Relaxed structures: InGaAlN3

In InGaAlN3, every N atom was replaced by P, As or Sb. Each began in the structure of InGaAlN3, and the atoms and the lattice relaxed within its symmetry.

InGaAlN3 (Cm), relaxed in LDA (CP2K):
{"group": "Cm", "cell": {"a": 10.771, "b": 3.227, "c": 4.594, "beta": 115.25}, "sites": [["Al", "2a", 0.1695, 0.5, 0.6692], ["Ga", "2a", 0.3296, 0, 0.3285], ["In", "2a", 0.0009, 0, 0.9979], ["N", "2a", 0.0037, 0.5, 0.3002], ["N", "2a", 0.179, 0, 0.8986], ["N", "2a", 0.3173, 0.5, 0.5557]]}

InGaAlP3 (Cm), relaxed in LDA (CP2K):
{"group": "Cm", "cell": {"a": 13.016, "b": 3.921, "c": 5.561, "beta": 115.26}, "sites": [["Al", "2a", 0.1689, 0.5, 0.6694], ["Ga", "2a", 0.3311, 0, 0.3309], ["In", "2a", 0.4998, 0.5, 0.9984], ["P", "2a", 0.0001, 0.5, 0.2782], ["P", "2a", 0.1755, 0, 0.9119], ["P", "2a", 0.3246, 0.5, 0.5613]]}
